Relaxed structures from a DFT study of interstitial Cu in CdS (P63mc)

They can include metastable forms and reference structures, such as a clean host or a free molecule. Learned potentials proposed many of the starting structures, and made any amorphous part.

A periodic cell (Cd24CuS24, charge +1), relaxed in r2SCAN+rVV10:
49
Lattice="8.2872 0 -6.7361 -4.1436 7.1769 -6.7361 4.1436 7.1769 6.7361" pbc="T T T"
Cu 4.166 7.197 -11.052
S 4.123 4.761 -7.543
S 2.053 8.372 -7.541
S 6.218 8.362 -7.543
Cd 2.05 5.97 -6.745
Cd 6.2 5.958 -6.75
Cd 4.139 9.559 -6.748
S 8.294 2.317 -4.252
S -2.135 6.034 -4.255
S 6.316 13.213 -4.266
S 4.097 2.433 -4.242
S 6.221 5.945 -4.221
S 2.047 6.017 -4.217
S 8.301 9.514 -4.245
S 0.071 9.61 -4.244
S 4.201 9.601 -4.22
Cd 0.013 4.789 -3.377
Cd 4.117 4.819 -3.388
Cd 8.307 4.799 -3.38
Cd 6.231 8.335 -3.393
Cd 2.132 8.407 -3.39
Cd 4.166 11.983 -3.386
Cd 6.072 1.287 -3.291
Cd -1.906 8.477 -3.29
Cd 8.308 11.797 -3.294
S 2.057 1.195 -0.883
S -0.028 4.773 -0.858
S 4.126 4.781 -0.861
S 8.277 4.759 -0.86
S 2.067 8.363 -0.864
S 6.202 8.355 -0.866
S 10.339 8.355 -0.887
S 0 11.949 -0.888
S 4.143 11.963 -0.865
Cd -0.025 2.369 -0.082
Cd 10.355 5.961 -0.096
Cd 4.137 9.559 -0.055
Cd 2.063 13.155 -0.086
Cd 4.103 2.397 -0.038
Cd 2.052 5.972 -0.048
Cd 6.201 5.966 -0.048
Cd 8.273 9.523 -0.037
Cd 0.016 9.575 -0.04
S 2.089 5.943 2.489
S 6.271 6.018 2.489
S 4.114 9.6 2.484
Cd 4.203 4.825 3.315
Cd 2.094 8.333 3.315
Cd 6.178 8.404 3.319

A periodic cell (Cd24CuS24, charge +3), relaxed in r2SCAN+rVV10:
49
Lattice="8.2872 0 -6.7361 -4.1436 7.1769 -6.7361 4.1436 7.1769 6.7361" pbc="T T T"
Cu 4.205 7.205 -10.986
S 4.149 4.754 -7.498
S 2.08 8.371 -7.505
S 6.248 8.351 -7.514
Cd 2.078 5.971 -6.713
Cd 6.231 5.95 -6.702
Cd 4.179 9.552 -6.722
S 8.308 2.277 -4.218
S 4.089 2.422 -4.211
S 6.23 5.915 -4.184
S -2.159 6.019 -4.232
S 2.042 6.009 -4.194
S 8.311 9.482 -4.212
S 0.092 9.601 -4.226
S 4.219 9.583 -4.198
S 6.368 13.217 -4.224
Cd 4.107 4.81 -3.356
Cd 6.235 8.302 -3.358
Cd 2.144 8.393 -3.36
Cd 0.068 11.983 -3.378
Cd 0.037 4.754 -3.333
Cd 8.318 4.801 -3.322
Cd 4.166 11.948 -3.348
Cd 6.041 1.273 -3.24
Cd -1.855 8.463 -3.24
Cd 8.304 11.741 -3.231
S 2.078 1.191 -0.853
S 0.028 11.939 -0.851
S 0.001 4.777 -0.827
S 4.149 4.78 -0.835
S 8.311 4.756 -0.816
S 6.219 8.342 -0.837
S 2.094 8.36 -0.841
S 10.361 8.355 -0.841
S 4.174 11.953 -0.837
Cd 0.007 2.38 -0.058
Cd 10.393 5.96 -0.057
Cd 2.098 13.148 -0.071
Cd 4.128 2.401 -0.018
Cd 2.086 5.979 -0.009
Cd 6.225 5.958 -0.011
Cd 8.287 9.513 0.004
Cd 0.052 9.566 0.002
Cd 4.163 9.551 -0.014
S 2.1 5.92 2.522
S 6.287 5.995 2.52
S 4.111 9.581 2.516
Cd 2.101 8.303 3.37
Cd 6.172 8.378 3.353

A periodic cell (Cd24CuS24, charge -1), relaxed in r2SCAN+rVV10:
49
Lattice="8.2872 0 -6.7361 -4.1436 7.1769 -6.7361 4.1436 7.1769 6.7361" pbc="T T T"
Cu 4.127 7.134 -11.69
Cd 4.162 4.747 -10.001
Cd 2.075 8.423 -10.012
Cd 6.258 8.391 -10.015
S 4.062 4.833 -7.488
S 6.194 8.281 -7.494
S 2.147 8.393 -7.493
Cd 8.283 2.014 -6.672
Cd 6.258 5.862 -6.724
Cd 1.926 5.978 -6.722
Cd -2.399 6.147 -6.694
Cd 4.207 9.661 -6.724
Cd 6.49 13.317 -6.711
S 4.225 2.414 -4.285
S -0.008 9.513 -4.288
S 8.263 9.622 -4.284
S 2.06 5.95 -4.174
S 6.265 6.008 -4.177
S 4.128 9.63 -4.175
S -2.017 5.952 -4.053
S 6.198 13.163 -4.066
S 8.322 2.471 -4.046
Cd 4.177 4.792 -3.421
Cd 2.073 8.367 -3.417
Cd 6.216 8.416 -3.414
Cd 8.355 4.883 -3.252
Cd 4.083 12.004 -3.252
Cd 0.042 4.7 -3.244
S 2.188 1.258 -1.051
S 10.232 8.432 -1.057
S -0.026 11.808 -1.059
S 4.205 4.804 -0.881
S 2.052 8.278 -0.88
S 6.144 8.42 -0.878
S -0.013 4.534 -0.722
S 8.46 4.895 -0.727
S 3.921 12.062 -0.731
Cd 4.171 2.402 -0.082
Cd 2.035 5.861 -0.096
Cd 6.29 6.012 -0.094
Cd -0.002 9.519 -0.078
Cd 4.053 9.626 -0.092
Cd 8.249 9.577 -0.079
S 2.078 5.998 2.43
S 6.228 5.972 2.434
S 4.181 9.576 2.434
Cd 4.144 4.764 3.182
Cd 2.081 8.406 3.185
Cd 6.268 8.377 3.191

A periodic cell (Cd24CuS24, charge +2, atomic moments summing to 0.8 μB), relaxed in r2SCAN+rVV10:
49
Lattice="8.2872 0 -6.7361 -4.1436 7.1769 -6.7361 4.1436 7.1769 6.7361" pbc="T T T"
Cu 4.173 7.202 -11.034
S 4.126 4.763 -7.54
S 2.058 8.377 -7.54
S 6.22 8.363 -7.546
Cd 4.146 9.564 -6.75
Cd 2.057 5.975 -6.746
Cd 6.204 5.962 -6.746
S 8.289 2.296 -4.261
S -2.16 6.037 -4.266
S 8.298 9.499 -4.25
S 0.076 9.612 -4.251
S 6.339 13.227 -4.266
S 4.086 2.44 -4.247
S 6.212 5.939 -4.224
S 2.034 6.023 -4.224
S 4.203 9.602 -4.227
Cd 0.023 4.773 -3.371
Cd 4.102 4.824 -3.385
Cd 8.297 4.815 -3.37
Cd 6.225 8.326 -3.391
Cd 2.134 8.406 -3.385
Cd 4.152 11.971 -3.38
Cd 6.04 1.293 -3.278
Cd -1.885 8.481 -3.282
Cd 8.291 11.764 -3.277
S 2.062 1.199 -0.886
S -0.023 4.787 -0.861
S 4.13 4.784 -0.863
S 8.282 4.764 -0.858
S 2.071 8.364 -0.867
S 6.201 8.356 -0.868
S 10.342 8.361 -0.884
S 0.004 11.948 -0.887
S 4.152 11.961 -0.867
Cd -0.018 2.385 -0.105
Cd 10.361 5.965 -0.105
Cd 2.071 13.156 -0.109
Cd 4.108 2.403 -0.042
Cd 2.062 5.977 -0.044
Cd 6.202 5.97 -0.046
Cd 8.271 9.522 -0.036
Cd 0.023 9.571 -0.04
Cd 4.14 9.556 -0.047
S 2.087 5.932 2.49
S 6.274 6.016 2.488
S 4.106 9.594 2.486
Cd 4.201 4.822 3.322
Cd 2.09 8.321 3.323
Cd 6.173 8.402 3.32

A periodic cell (Cd24CuS24, charge +2, atomic moments summing to 0.8 μB), relaxed in r2SCAN+rVV10:
49
Lattice="8.2872 0 -6.7361 -4.1436 7.1769 -6.7361 4.1436 7.1769 6.7361" pbc="T T T"
Cd 2.123 8.402 -10.101
Cd 4.181 4.574 -9.796
S 2.062 8.381 -7.58
S 6.235 8.383 -7.614
S 4.162 4.798 -7.389
Cd -1.83 6.057 -6.939
Cd 4.132 2.363 -6.668
Cd 2.064 6.03 -6.697
Cd 6.278 6.031 -6.704
Cd 4.157 9.515 -6.75
Cu 8.29 12.811 -5.473
S -2.188 5.994 -4.299
S 6.388 13.18 -4.272
S 4.18 2.395 -4.163
S 8.307 2.412 -4.232
S 2.026 6 -4.185
S 6.21 5.977 -4.192
S 4.182 9.544 -4.227
S 8.294 9.544 -4.224
S 0.024 9.584 -4.202
Cd 4.215 11.93 -3.477
Cd 2.087 1.24 -3.385
Cd -0.039 4.768 -3.415
Cd 4.12 4.802 -3.378
Cd 8.279 4.784 -3.388
Cd 6.236 8.349 -3.36
Cd -2.063 8.405 -3.407
Cd 2.096 8.393 -3.367
S 2.082 1.265 -0.854
S 8.22 4.736 -0.851
S -0.021 4.796 -0.887
S 10.344 8.438 -0.884
S 4.256 11.918 -0.934
S 4.119 4.817 -0.843
S 2.064 8.387 -0.84
S 6.234 8.375 -0.836
S 0.031 12.007 -0.832
Cd 10.179 6.061 -0.193
Cd -0.007 2.423 -0.016
Cd 4.167 2.444 -0.007
Cd 2.041 5.991 -0.024
Cd 6.18 5.996 -0.007
Cd 4.152 9.537 -0.027
Cd 0.001 9.573 -0.031
S 2.075 5.968 2.527
S 6.292 6.012 2.533
S 4.147 9.573 2.497
Cd 4.188 4.819 3.247
Cd 2.096 8.36 3.314

A periodic cell (Cd24CuS24, charge +1), relaxed in r2SCAN+rVV10:
49
Lattice="8.2872 0 -6.7361 -4.1436 7.1769 -6.7361 4.1436 7.1769 6.7361" pbc="T T T"
Cd 2.219 8.301 -10.298
Cd 4.19 4.8 -10.094
Cd 6.206 8.394 -10.035
S 4.126 4.848 -7.555
S 2.011 8.504 -7.625
S 6.189 8.408 -7.524
Cd 2.008 6.034 -6.848
Cd 6.237 6.013 -6.752
Cd 4.126 9.62 -6.725
Cd -0.174 9.491 -6.437
S 2.003 6.091 -4.294
S 8.355 2.448 -4.249
S 4.177 2.455 -4.207
S -2.067 6.037 -4.191
S 6.263 6.053 -4.22
S 4.165 9.609 -4.2
S 8.328 9.6 -4.194
S 6.22 13.106 -4.206
S 0.013 9.624 -4.02
Cd 4.093 5.011 -3.57
Cd 2.088 1.235 -3.38
Cd -0.005 4.824 -3.393
Cd 8.31 4.824 -3.385
Cd 6.249 8.441 -3.369
Cd 4.099 11.993 -3.366
Cd 2.134 8.424 -3.322
Cu 4.897 2.85 -2.085
S 4.184 4.71 -0.907
S -0.007 4.792 -0.863
S 8.275 4.807 -0.857
S 2.045 1.186 -0.837
S 2.097 8.351 -0.805
S 6.202 8.389 -0.826
S 10.344 8.364 -0.837
S -0.016 11.953 -0.811
S 4.095 11.978 -0.84
Cd -0.026 2.402 -0.053
Cd 8.282 9.605 -0.105
Cd 2.072 5.942 -0.035
Cd 6.213 5.99 -0.029
Cd 10.345 5.967 -0.009
Cd 0.017 9.551 0.007
Cd 4.145 9.593 0.015
Cd 2.026 13.157 0.018
S 2.096 6.004 2.498
S 6.217 6.036 2.503
S 4.168 9.609 2.545
Cd 4.161 4.892 3.409
Cd 2.104 8.388 3.35

A periodic cell (Cd48CuS48, charge +1), relaxed in r2SCAN+rVV10:
97
Lattice="0 0 13.4722 12.4308 7.1769 0 0 14.3539 0" pbc="T T T"
Cu 0.011 0.008 2.462
S 0.006 2.309 2.512
S 4.226 2.44 2.494
S 2.087 5.935 2.527
S 6.266 6.015 2.524
S 0.011 9.489 2.498
S 4.107 9.597 2.528
S 8.223 9.617 2.497
S 10.364 13.113 2.527
S 2.004 13.208 2.51
S 6.184 13.193 2.526
S 8.342 16.771 2.525
S 10.446 20.381 2.508
Cd 0.009 4.785 3.376
Cd 4.2 4.822 3.369
Cd 8.306 4.795 3.369
Cd 2.086 8.322 3.371
Cd 6.174 8.402 3.369
Cd 4.147 11.972 3.375
Cd 8.251 11.999 3.37
Cd 10.364 15.501 3.37
Cd 6.275 15.58 3.369
Cd 2.255 1.306 3.468
Cd 10.194 8.475 3.467
Cd 0.014 11.769 3.469
S 0.002 4.771 5.894
S 4.156 4.783 5.896
S 2.072 8.36 5.898
S 6.21 8.378 5.896
S 4.136 11.965 5.893
S 8.279 11.961 5.897
S 10.363 15.537 5.897
S 6.224 15.556 5.896
S 8.301 19.143 5.888
S 10.349 8.377 5.955
S 0.004 11.943 5.957
S 2.085 15.554 5.954
Cd 2.08 5.968 6.73
Cd 6.224 5.986 6.725
Cd 4.136 9.567 6.73
Cd 10.356 13.146 6.731
Cd 6.213 13.165 6.729
Cd 8.299 16.746 6.726
Cd 0.001 2.402 6.761
Cd 0.002 9.525 6.759
Cd 8.257 9.585 6.758
Cd 2.085 13.148 6.762
Cd 4.176 16.761 6.759
Cd 10.353 20.325 6.761
S 0.001 2.392 9.287
S 2.074 5.971 9.261
S 6.225 5.981 9.257
S 0.004 9.551 9.283
S 4.14 9.57 9.261
S 8.277 9.574 9.283
S 10.362 13.149 9.261
S 2.077 13.154 9.288
S 6.213 13.158 9.259
S 8.296 16.746 9.257
S 4.157 16.75 9.283
S 10.361 20.329 9.286
Cd 0.002 4.79 10.101
Cd 4.153 4.794 10.089
Cd 2.083 8.359 10.094
Cd 6.205 8.369 10.09
Cd 10.35 8.375 10.085
Cd 0.004 11.945 10.084
Cd 4.155 11.954 10.1
Cd 8.284 11.971 10.093
Cd 6.231 15.547 10.089
Cd 10.354 15.537 10.093
Cd 2.083 15.554 10.087
Cd 8.282 19.13 10.096
S 2.076 1.201 12.63
S -0.001 4.792 12.642
S 4.151 4.793 12.627
S 2.075 8.36 12.631
S 6.203 8.374 12.627
S 10.348 8.372 12.628
S 0.002 11.95 12.628
S 4.153 11.955 12.642
S 8.28 11.969 12.63
S 10.356 15.538 12.63
S 6.225 15.551 12.626
S 8.276 19.129 12.638
Cd 4.155 2.399 13.422
Cd 0.001 9.553 13.427
Cd 8.272 9.575 13.425
Cd 12.424 9.574 13.4
Cd 2.08 13.153 13.398
Cd 10.35 20.323 13.395
Cd 2.08 5.974 13.458
Cd 6.214 5.989 13.456
Cd 4.136 9.562 13.459
Cd 6.218 13.166 13.458
Cd 10.351 13.153 13.459
Cd 8.293 16.736 13.457

A periodic cell (Cd24CuS24, charge +1), relaxed in r2SCAN+rVV10:
49
Lattice="8.2872 0 -6.7361 -4.1436 7.1769 -6.7361 4.1436 7.1769 6.7361" pbc="T T T"
Cd 2.173 8.337 -10.218
Cd 4.152 4.827 -10.056
Cd 6.202 8.398 -9.826
S 2.199 8.318 -7.664
S 4.126 4.806 -7.524
S 6.21 8.404 -7.382
Cd 4.136 2.426 -6.679
Cd 8.214 2.426 -6.746
Cd 2.017 5.959 -6.748
Cd 6.196 5.975 -6.689
Cd 8.323 9.605 -6.673
Cd 6.184 13.128 -6.725
Cd 4.121 9.618 -6.638
Cu -1.33 8.775 -5.656
S 8.361 2.42 -4.207
S 2.02 6 -4.227
S -2.089 6.069 -4.165
S 6.252 6.056 -4.171
S -0.023 9.586 -4.166
S 6.198 13.122 -4.196
S 4.203 2.459 -4.111
S 4.112 9.579 -4.128
S 8.307 9.624 -4.148
Cd 4.143 4.936 -3.451
Cd -0.039 4.816 -3.37
Cd 8.272 4.796 -3.344
Cd 2.048 8.348 -3.345
Cd 6.233 8.448 -3.327
Cd 10.342 8.395 -3.308
Cd 4.115 11.976 -3.335
S 1.997 1.165 -0.873
S 4.116 4.97 -0.903
Cd 4.351 2.549 -0.754
S -0.044 4.797 -0.836
S 8.25 4.782 -0.816
S 2.042 8.371 -0.817
S 6.212 8.427 -0.785
S 10.318 8.36 -0.777
S 4.1 11.946 -0.809
S -0.034 11.961 -0.841
Cd 1.985 5.991 0.04
Cd 6.231 6.037 0.011
Cd 4.102 9.55 0.026
Cd 2.032 13.092 0.024
S 6.196 5.994 2.548
S 2.034 6.021 2.558
S 4.117 9.594 2.569
Cd 6.231 8.412 3.198
Cd 4.092 4.839 3.36

A periodic cell (Cd24CuS24, charge +1), relaxed in r2SCAN+rVV10:
49
Lattice="8.2872 0 -6.7361 -4.1436 7.1769 -6.7361 4.1436 7.1769 6.7361" pbc="T T T"
Cd 4.142 4.852 -10.086
Cd 2.085 8.386 -10.022
S 4.156 4.77 -7.556
S 6.198 8.321 -7.583
S 2.072 8.355 -7.486
Cd 4.198 2.399 -6.674
Cd 8.282 2.37 -6.684
Cd 2.088 5.938 -6.726
Cd 6.208 5.908 -6.665
Cd -2.008 6.032 -6.718
Cd 4.131 9.594 -6.748
Cd 6.179 13.166 -6.673
Cd 0.036 9.597 -6.646
Cu 7.141 8.899 -5.746
S 2.093 5.919 -4.193
S -2.048 5.993 -4.182
S 4.252 9.6 -4.21
S 6.219 13.195 -4.152
S 4.193 2.423 -4.145
S 8.3 2.402 -4.142
S 6.22 6.021 -4.134
S 0.102 9.639 -4.053
S 8.277 9.592 -4.081
Cd 2.234 8.308 -3.502
Cd -2.018 8.401 -3.5
Cd 2.124 1.262 -3.299
Cd 0.005 4.785 -3.336
Cd 4.177 4.792 -3.295
Cd 8.284 4.796 -3.336
Cd 10.367 8.359 -3.33
Cd 4.168 11.966 -3.33
Cd 6.208 8.37 -3.146
S 2.271 8.291 -0.943
Cd 0.337 9.764 -0.917
S 0.015 12.177 -0.918
S 2.114 1.252 -0.756
S -0.024 4.755 -0.805
S 4.154 4.795 -0.759
S 8.29 4.793 -0.811
S 10.372 8.363 -0.8
S 4.147 11.943 -0.802
S 6.247 8.381 -0.68
Cd 2.025 5.943 -0.01
Cd 6.23 5.971 0.05
Cd 4.184 9.593 0.104
S 2.026 6.01 2.511
S 6.298 6.056 2.57
S 4.15 9.565 2.614
Cd 4.164 4.974 3.258

A periodic cell (Cd24CuS24, charge +2, net moment 1 μB), relaxed in HSE06:
49
Lattice="8.2872 0 -6.7361 -4.1436 7.1769 -6.7361 4.1436 7.1769 6.7361" pbc="T T T"
Cu 4.2 7.218 -11.069
S 6.219 8.369 -7.556
S 4.137 4.768 -7.536
S 2.061 8.378 -7.538
Cd 4.147 9.567 -6.757
Cd 2.071 5.981 -6.741
Cd 6.21 5.975 -6.748
S 8.266 2.28 -4.259
S 4.057 2.454 -4.252
S -2.19 6.02 -4.266
S 8.295 9.462 -4.258
S 0.092 9.621 -4.258
S 6.389 13.251 -4.263
S 6.198 5.935 -4.229
S 2.016 6.031 -4.223
S 4.212 9.606 -4.234
Cd 0.048 4.741 -3.359
Cd 4.087 4.835 -3.383
Cd 8.278 4.85 -3.358
Cd 6.214 8.314 -3.384
Cd 2.144 8.411 -3.384
Cd 4.117 11.946 -3.36
Cd 5.969 1.308 -3.255
Cd -1.84 8.498 -3.278
Cd 8.268 11.689 -3.253
S 2.062 1.2 -0.868
S -0.016 4.806 -0.858
S 4.133 4.791 -0.863
S 8.278 4.766 -0.853
S 2.079 8.371 -0.867
S 6.207 8.358 -0.865
S 10.346 8.362 -0.872
S 0.011 11.949 -0.876
S 4.175 11.959 -0.861
Cd -0.02 2.411 -0.144
Cd 4.111 2.415 -0.052
Cd 10.355 5.959 -0.139
Cd 2.092 13.146 -0.148
Cd 2.076 5.989 -0.043
Cd 6.197 5.977 -0.047
Cd 4.146 9.55 -0.045
Cd 8.27 9.526 -0.044
Cd 0.027 9.566 -0.049
S 2.083 5.909 2.497
S 6.285 6.018 2.495
S 4.093 9.582 2.493
Cd 4.208 4.829 3.327
Cd 2.087 8.299 3.329
Cd 6.16 8.401 3.331

A periodic cell (Cd24CuS24, charge +1), relaxed in HSE06:
49
Lattice="8.2872 0 -6.7361 -4.1436 7.1769 -6.7361 4.1436 7.1769 6.7361" pbc="T T T"
Cu 4.163 7.193 -11.062
S 4.126 4.766 -7.55
S 6.218 8.363 -7.551
S 2.056 8.373 -7.549
Cd 2.055 5.974 -6.745
Cd 6.203 5.962 -6.748
Cd 4.14 9.561 -6.748
S 6.302 13.206 -4.253
S 8.294 2.325 -4.244
S 4.089 2.437 -4.244
S 6.221 5.945 -4.22
S -2.127 6.027 -4.248
S 2.046 6.013 -4.218
S 8.298 9.502 -4.246
S 0.076 9.613 -4.246
S 4.196 9.599 -4.221
Cd 0.019 4.785 -3.378
Cd 4.116 4.82 -3.389
Cd 8.303 4.803 -3.38
Cd 6.224 8.333 -3.393
Cd 2.131 8.403 -3.392
Cd 4.155 11.974 -3.386
Cd 6.063 1.294 -3.298
Cd -1.898 8.477 -3.297
Cd 8.304 11.784 -3.3
S 2.055 1.195 -0.878
S -0.024 4.784 -0.862
S 4.13 4.781 -0.863
S 8.275 4.759 -0.864
S 2.069 8.364 -0.866
S 6.203 8.358 -0.866
S 10.344 8.355 -0.882
S 0.002 11.953 -0.883
S 4.151 11.959 -0.868
Cd -0.023 2.387 -0.082
Cd 10.348 5.957 -0.09
Cd 4.138 9.558 -0.05
Cd 2.074 13.151 -0.086
Cd 4.107 2.398 -0.039
Cd 2.059 5.975 -0.047
Cd 6.201 5.968 -0.047
Cd 8.275 9.528 -0.038
Cd 0.017 9.574 -0.04
S 2.084 5.943 2.492
S 6.268 6.013 2.49
S 4.115 9.6 2.489
Cd 4.199 4.825 3.318
Cd 2.094 8.331 3.318
Cd 6.177 8.4 3.322

A periodic cell (Cd24CuS24, net moment 1 μB), relaxed in HSE06:
49
Lattice="8.2872 0 -6.7361 -4.1436 7.1769 -6.7361 4.1436 7.1769 6.7361" pbc="T T T"
Cu 4.175 7.198 -11.039
S 4.122 4.76 -7.556
S 2.049 8.37 -7.557
S 6.213 8.361 -7.551
Cd 2.05 5.97 -6.753
Cd 6.196 5.96 -6.753
Cd 4.13 9.555 -6.75
S 6.301 13.208 -4.253
S 8.301 2.335 -4.247
S 4.086 2.442 -4.248
S 6.224 5.947 -4.225
S -2.113 6.029 -4.247
S 2.054 6.017 -4.225
S 8.302 9.5 -4.245
S 0.087 9.62 -4.249
S 4.198 9.598 -4.224
Cd 0.024 4.791 -3.381
Cd 4.12 4.825 -3.392
Cd 8.307 4.806 -3.378
Cd 6.224 8.334 -3.396
Cd 2.136 8.403 -3.391
Cd 4.167 11.977 -3.388
Cd 6.07 1.301 -3.312
Cd -1.89 8.485 -3.3
Cd 8.308 11.79 -3.312
S 2.05 1.192 -0.878
S -0.026 4.784 -0.863
S 4.123 4.779 -0.865
S 8.268 4.756 -0.861
S 2.065 8.361 -0.866
S 6.196 8.351 -0.868
S 10.338 8.353 -0.878
S -0.004 11.948 -0.88
S 4.144 11.952 -0.866
Cd -0.028 2.389 -0.079
Cd 10.343 5.954 -0.083
Cd 2.07 13.148 -0.079
Cd 4.102 2.395 -0.04
Cd 2.054 5.973 -0.04
Cd 6.195 5.963 -0.04
Cd 8.266 9.525 -0.04
Cd 0.012 9.569 -0.037
Cd 4.135 9.555 -0.042
S 2.09 5.949 2.494
S 6.27 6.013 2.492
S 4.122 9.598 2.492
Cd 4.201 4.83 3.324
Cd 2.099 8.335 3.326
Cd 6.183 8.397 3.326

A periodic cell (Cd24CuS24, charge +3), relaxed in HSE06:
49
Lattice="8.2872 0 -6.7361 -4.1436 7.1769 -6.7361 4.1436 7.1769 6.7361" pbc="T T T"
Cu 4.203 7.202 -10.999
S 4.149 4.755 -7.506
S 2.083 8.371 -7.512
S 6.249 8.351 -7.515
Cd 2.082 5.972 -6.711
Cd 6.23 5.953 -6.702
Cd 4.176 9.553 -6.718
S 8.3 2.283 -4.218
S 4.086 2.426 -4.213
S 6.23 5.916 -4.185
S -2.153 6.013 -4.226
S 2.042 6.008 -4.191
S 8.309 9.472 -4.214
S 0.095 9.602 -4.226
S 4.219 9.585 -4.195
S 6.361 13.213 -4.216
Cd 4.109 4.812 -3.355
Cd 6.231 8.3 -3.355
Cd 2.147 8.39 -3.357
Cd 0.067 11.986 -3.376
Cd 0.043 4.749 -3.332
Cd 8.313 4.806 -3.324
Cd 4.155 11.945 -3.346
Cd 6.03 1.279 -3.243
Cd -1.85 8.467 -3.245
Cd 8.301 11.726 -3.234
S 2.077 1.19 -0.847
S 0.002 4.786 -0.828
S 4.151 4.779 -0.835
S 8.305 4.756 -0.818
S 6.222 8.347 -0.835
S 2.093 8.36 -0.84
S 10.367 8.353 -0.838
S 0.028 11.945 -0.847
S 4.181 11.951 -0.839
Cd 0.006 2.392 -0.064
Cd 10.383 5.955 -0.059
Cd 2.109 13.145 -0.075
Cd 4.131 2.4 -0.017
Cd 2.091 5.979 -0.007
Cd 6.223 5.962 -0.011
Cd 4.164 9.548 -0.012
Cd 8.291 9.515 0.003
Cd 0.053 9.566 0.001
S 2.099 5.916 2.525
S 6.288 5.997 2.522
S 4.113 9.58 2.519
Cd 2.102 8.3 3.368
Cd 6.172 8.38 3.356

A periodic cell (Cd24CuS24, charge -1), relaxed in HSE06:
49
Lattice="8.2872 0 -6.7361 -4.1436 7.1769 -6.7361 4.1436 7.1769 6.7361" pbc="T T T"
Cu 4.125 7.135 -11.698
Cd 4.156 4.744 -10.001
Cd 2.073 8.425 -10.011
Cd 6.259 8.388 -10.016
S 4.068 4.825 -7.49
S 6.2 8.289 -7.497
S 2.14 8.397 -7.495
Cd 8.287 2.023 -6.682
Cd 6.254 5.871 -6.721
Cd 1.94 5.981 -6.719
Cd -2.388 6.145 -6.703
Cd 4.205 9.655 -6.723
Cd 6.483 13.316 -6.718
S 4.218 2.412 -4.28
S -0.007 9.518 -4.284
S 8.265 9.617 -4.28
S 2.06 5.949 -4.171
S 6.264 6.005 -4.174
S 4.128 9.623 -4.173
S 6.198 13.167 -4.061
S 8.323 2.465 -4.045
S -2.028 5.95 -4.05
Cd 4.178 4.791 -3.421
Cd 2.07 8.365 -3.418
Cd 6.218 8.413 -3.416
Cd 0.037 4.698 -3.252
Cd 8.357 4.877 -3.26
Cd 4.078 12.002 -3.262
S 10.234 8.434 -1.051
S -0.026 11.811 -1.051
S 2.191 1.259 -1.049
S 4.204 4.802 -0.883
S 2.051 8.286 -0.881
S 6.151 8.419 -0.881
S -0.012 4.561 -0.734
S 8.445 4.885 -0.739
S 3.946 12.052 -0.742
Cd 4.168 2.403 -0.08
Cd 2.041 5.87 -0.091
Cd 6.286 6.012 -0.091
Cd -0.002 9.525 -0.076
Cd 4.059 9.62 -0.09
Cd 8.254 9.574 -0.076
S 2.081 5.996 2.433
S 6.223 5.977 2.436
S 4.173 9.572 2.436
Cd 4.144 4.764 3.194
Cd 2.078 8.401 3.195
Cd 6.262 8.38 3.197

A periodic cell (Cd24CuS24, charge +3), relaxed in DD-RSH-CAM:
49
Lattice="8.2872 0 -6.7361 -4.1436 7.1769 -6.7361 4.1436 7.1769 6.7361" pbc="T T T"
Cu 4.196 7.19 -11.063
S 4.158 4.757 -7.516
S 2.082 8.368 -7.522
S 6.245 8.361 -7.525
Cd 6.228 13.129 -6.78
Cd 2.09 5.971 -6.718
Cd 6.233 5.965 -6.711
Cd 4.17 9.556 -6.721
S 8.302 2.31 -4.206
S 4.078 2.423 -4.212
S 6.229 5.916 -4.191
S -2.121 5.996 -4.211
S 2.049 6.004 -4.198
S 8.311 9.465 -4.215
S 0.097 9.605 -4.222
S 4.213 9.578 -4.197
S 6.323 13.192 -4.206
Cd 4.111 4.808 -3.356
Cd 6.227 8.299 -3.357
Cd 2.143 8.383 -3.356
Cd 4.159 11.947 -3.352
Cd 0.062 11.984 -3.363
Cd 6.042 1.277 -3.264
Cd 0.03 4.761 -3.342
Cd 8.309 4.786 -3.335
Cd -1.863 8.458 -3.264
Cd 8.299 11.735 -3.257
S 2.075 1.189 -0.83
S 0.007 4.791 -0.83
S 4.151 4.78 -0.834
S 8.301 4.758 -0.822
S 6.226 8.346 -0.835
S 2.097 8.364 -0.836
S 10.374 8.353 -0.827
S 4.183 11.947 -0.838
S 0.029 11.952 -0.832
Cd 2.124 13.14 -0.054
Cd 0.01 2.41 -0.045
Cd 4.139 2.398 -0.011
Cd 2.095 5.982 -0.001
Cd 6.226 5.964 -0.003
Cd 8.298 9.522 0.002
Cd 0.05 9.57 -0.001
Cd 4.17 9.551 -0.004
S 2.099 5.918 2.531
S 6.279 5.997 2.53
S 4.113 9.579 2.528
Cd 2.101 8.297 3.377
Cd 6.167 8.377 3.371

A periodic cell (Cd24CuS24, charge +2, net moment 1 μB), relaxed in DD-RSH-CAM:
49
Lattice="8.2872 0 -6.7361 -4.1436 7.1769 -6.7361 4.1436 7.1769 6.7361" pbc="T T T"
Cu 4.184 7.209 -11.132
S 6.216 8.37 -7.557
S 4.135 4.766 -7.541
S 2.056 8.372 -7.542
Cd 6.203 5.975 -6.751
Cd 4.141 9.561 -6.755
Cd 2.07 5.978 -6.742
S 8.269 2.286 -4.252
S 4.033 2.465 -4.254
S -2.184 6.022 -4.257
S 8.294 9.438 -4.261
S 0.123 9.639 -4.26
S 6.377 13.245 -4.257
S 6.2 5.923 -4.232
S 2.022 6.037 -4.224
S 4.223 9.602 -4.236
Cd 0.061 4.749 -3.359
Cd 4.085 4.84 -3.382
Cd 8.287 4.861 -3.355
Cd 6.214 8.303 -3.385
Cd 2.158 8.414 -3.385
Cd 4.117 11.944 -3.367
Cd 5.947 1.333 -3.254
Cd -1.802 8.522 -3.269
Cd 8.278 11.659 -3.254
S 2.054 1.194 -0.856
S -0.018 4.815 -0.86
S 4.129 4.787 -0.863
S 8.264 4.758 -0.854
S 2.077 8.37 -0.866
S 6.207 8.355 -0.865
S 10.348 8.359 -0.866
S 0.005 11.952 -0.869
S 4.18 11.95 -0.865
Cd 2.104 13.132 -0.152
Cd -0.022 2.428 -0.149
Cd 10.336 5.95 -0.142
Cd 4.111 2.41 -0.048
Cd 2.076 5.989 -0.038
Cd 6.192 5.976 -0.04
Cd 4.144 9.546 -0.043
Cd 8.271 9.526 -0.042
Cd 0.024 9.568 -0.049
S 2.09 5.911 2.501
S 6.287 6.03 2.5
S 4.086 9.592 2.498
Cd 4.218 4.838 3.332
Cd 2.091 8.296 3.334
Cd 6.15 8.405 3.34
